Relaxed structures: HfTiGe2

In HfTiGe2, every Ti atom was replaced by Ni, Zr or Mo. Each began in the structure of HfTiGe2, and the atoms and the lattice relaxed within its symmetry.

HfMoGe2 (Pmmn), held on the lattice of HfTiGe2, relaxed in PBE (VASP):
{"group": "Pmmn", "origin": 2, "cell": {"a": 3.817, "b": 7.542, "c": 4.898}, "sites": [["Ge", "4e", 0.25, 0.5047, 0.75], ["Hf", "2b", 0.25, 0.75, 0.2498], ["Mo", "2a", 0.25, 0.25, 0.2501]]}
